Relaxed structures: MgAl2ZrO6

The Zr and Mg atoms of MgAl2ZrO6 were arranged in different patterns on the sites that they share. All patterns used one cell of 20 atoms with 4 of these sites, and the atoms and the lattice relaxed.

MgAl2ZrO6 (Pmma), Pmma order with 33% unlike pairs, unstable to distortion according to a learned potential, relaxed in PBEsol (VASP):
{"group": "Pmma", "cell": {"a": 5.121, "b": 7.44, "c": 4.975}, "sites": [["Al", "4k", 0.25, 0.2259, 0.7538], ["Mg", "2e", 0.25, 0, 0.2978], ["O", "2e", 0.25, 0, 0.8975], ["O", "2f", 0.25, 0.5, 0.6294], ["O", "4g", 0, 0.3253, 0], ["O", "4h", 0, 0.1863, 0.5], ["Zr", "2f", 0.25, 0.5, 0.2287]]}
